Relaxed structures: GdP5

Films of GdP5 with (001) faces were cut to different thicknesses. Each has the bulk's composition, and bare surfaces. The in-plane lattice was held at the bulk's, and all atoms relaxed.

GdP5 (P21/m), spin-polarized, relaxed in PBEsol:
{"group": "P2_1/m", "cell": {"a": 4.834, "b": 9.405, "c": 5.333, "beta": 103.72}, "sites": [["Gd", "2e", 0.0181, 0.75, 0.3559], ["P", "2e", 0.2708, 0.75, 0.9053], ["P", "4f", 0.2823, 0.034, 0.401], ["P", "4f", 0.3796, 0.0927, 0.0381]]}

GdP5 (P21/m), spin-polarized, relaxed in r2SCAN:
{"group": "P2_1/m", "cell": {"a": 4.987, "b": 9.469, "c": 5.395, "beta": 102.37}, "sites": [["Gd", "2e", 0.006, 0.75, 0.3493], ["P", "2e", 0.2844, 0.75, 0.8981], ["P", "4f", 0.2897, 0.0297, 0.4025], ["P", "4f", 0.3844, 0.0914, 0.0454]]}

The (001) surface of GdP5 (P21/m), 5.2 Å film, spin-polarized, relaxed in PBEsol (doubtful: the cells may differ in a second way, such as a distortion that only some of them made, so their differences needn't come from the stated change):
12
Lattice="4.8338 0 0 0 9.4054 0 0 0 17.1557" pbc="T T F"
P 2.572 7.054 5.415
P 2.109 5.191 6.345
P 2.109 8.917 6.345
P 0.538 5.255 7.872
P 0.538 8.853 7.872
Gd 2.973 7.054 8.302
Gd 4.166 2.351 8.854
P 1.767 0.552 9.284
P 1.767 4.151 9.284
P 0.196 0.488 10.811
P 0.196 4.215 10.811
P 4.567 2.351 11.741

The (001) surface of GdP5 (P21/m), 5.2 Å film, spin-polarized, relaxed in r2SCAN (doubtful: the cells may differ in a second way, such as a distortion that only some of them made, so their differences needn't come from the stated change):
12
Lattice="4.9868 0 0 0 9.4687 0 0 0 17.1557" pbc="T T F"
P 3.098 7.102 5.556
P 2.572 5.267 6.544
P 2.572 8.936 6.544
P 0.889 5.476 7.88
P 0.889 8.727 7.88
Gd 3.587 7.102 8.424
Gd 3.778 2.367 8.732
P 1.489 0.742 9.276
P 1.489 3.992 9.276
P 4.793 0.533 10.611
P 4.793 4.201 10.611
P 4.266 2.367 11.6

The (001) surface of GdP5 (P21/m), 10.4 Å film, spin-polarized, relaxed in PBEsol (doubtful: the cell's symmetry or starting geometry may have kept it from a lower structure):
24
Lattice="4.8338 0 0 0 9.4054 0 0 0 22.3372" pbc="T T F"
P 3.217 5.255 6.947
P 3.217 8.853 6.947
Gd 3.669 2.351 7.077
P 4.547 7.054 7.803
P 1.576 5.642 8.265
P 1.576 8.467 8.265
P 0.502 0.919 8.786
P 0.502 3.784 8.786
P 2.118 2.351 9.32
Gd 3.015 7.054 10.286
P 4.402 0.244 10.652
P 4.402 4.459 10.652
P 1.473 4.947 11.685
P 1.473 9.162 11.685
Gd 2.859 2.351 12.051
P 3.756 7.054 13.017
P 0.538 5.621 13.551
P 0.538 8.487 13.551
P 4.298 0.939 14.072
P 4.298 3.764 14.072
P 1.327 2.351 14.534
Gd 2.205 7.054 15.26
P 2.657 0.552 15.39
P 2.657 4.151 15.39

The (001) surface of GdP5 (P21/m), 10.4 Å film, spin-polarized, relaxed in r2SCAN (doubtful: the cell's symmetry or starting geometry may have kept it from a lower structure):
24
Lattice="4.9868 0 0 0 9.4687 0 0 0 22.3372" pbc="T T F"
P 3.261 5.267 6.866
P 3.261 8.936 6.866
Gd 3.752 2.367 7.185
P 4.677 7.102 7.731
P 1.618 5.665 8.18
P 1.618 8.538 8.18
P 0.532 0.878 8.794
P 0.532 3.856 8.794
P 2.064 2.367 9.337
Gd 3.048 7.102 10.249
P 4.575 0.218 10.638
P 4.575 4.517 10.638
P 1.485 4.952 11.699
P 1.485 9.251 11.699
Gd 3.012 2.367 12.089
P 3.996 7.102 13
P 0.541 5.613 13.544
P 0.541 8.59 13.544
P 4.442 0.931 14.157
P 4.442 3.804 14.157
P 1.383 2.367 14.606
Gd 2.308 7.102 15.152
P 2.799 0.533 15.471
P 2.799 4.202 15.471

The (001) surface of GdP5 (P21/m), 15.5 Å film, spin-polarized, relaxed in PBEsol (doubtful: the cells may differ in a second way, such as a distortion that only some of them made, so their differences needn't come from the stated change):
36
Lattice="4.8338 0 0 0 9.4054 0 0 0 27.5187" pbc="T T F"
P 1.157 1.316 5.82
P 1.157 3.387 5.82
Gd 3.608 2.351 6.799
P 2.008 5.411 8.199
P 2.008 8.697 8.199
P 0.71 7.054 8.511
P 0.548 0.842 8.731
P 0.548 3.861 8.731
P 2.073 2.351 9.208
Gd 3.149 7.054 10.354
P 4.397 0.279 10.605
P 4.397 4.423 10.605
P 1.427 5.003 11.65
P 1.427 9.105 11.65
Gd 2.693 2.351 11.966
P 3.725 7.054 13.21
P 0.506 5.571 13.525
P 0.506 8.537 13.525
P 4.103 0.868 13.994
P 4.103 3.835 13.994
P 0.884 2.351 14.309
Gd 1.917 7.054 15.552
P 3.183 0.301 15.868
P 3.183 4.402 15.868
P 0.212 4.982 16.913
P 0.212 9.126 16.913
Gd 1.461 2.351 17.165
P 2.537 7.054 18.311
P 4.062 5.544 18.787
P 4.062 8.564 18.787
P 3.899 2.351 19.008
P 2.601 0.708 19.32
P 2.601 3.994 19.32
Gd 1.001 7.054 20.72
P 3.452 6.018 21.698
P 3.452 8.09 21.698

The (001) surface of GdP5 (P21/m), 15.5 Å film, spin-polarized, relaxed in r2SCAN (doubtful: the cells may differ in a second way, such as a distortion that only some of them made, so their differences needn't come from the stated change):
36
Lattice="4.9868 0 0 0 9.4687 0 0 0 27.5187" pbc="T T F"
P 1.116 1.342 5.646
P 1.116 3.392 5.646
Gd 3.653 2.367 6.68
P 1.916 5.467 8.118
P 1.916 8.736 8.118
P 0.631 7.102 8.421
P 0.484 0.834 8.689
P 0.484 3.9 8.689
P 1.999 2.367 9.128
Gd 3.14 7.102 10.313
P 4.525 0.261 10.567
P 4.525 4.473 10.567
P 1.399 5.012 11.632
P 1.399 9.191 11.632
Gd 2.773 2.367 11.94
P 3.906 7.102 13.199
P 0.506 5.598 13.506
P 0.506 8.605 13.506
P 4.25 0.863 14.013
P 4.25 3.871 14.013
P 0.849 2.367 14.319
Gd 1.983 7.102 15.579
P 3.357 0.277 15.887
P 3.357 4.457 15.887
P 0.23 4.995 16.951
P 0.23 9.208 16.951
Gd 1.615 2.367 17.206
P 2.756 7.102 18.39
P 4.272 5.569 18.829
P 4.272 8.634 18.829
P 4.124 2.367 19.098
P 2.839 0.733 19.4
P 2.839 4.002 19.4
Gd 1.103 7.102 20.839
P 3.639 6.077 21.872
P 3.639 8.126 21.872
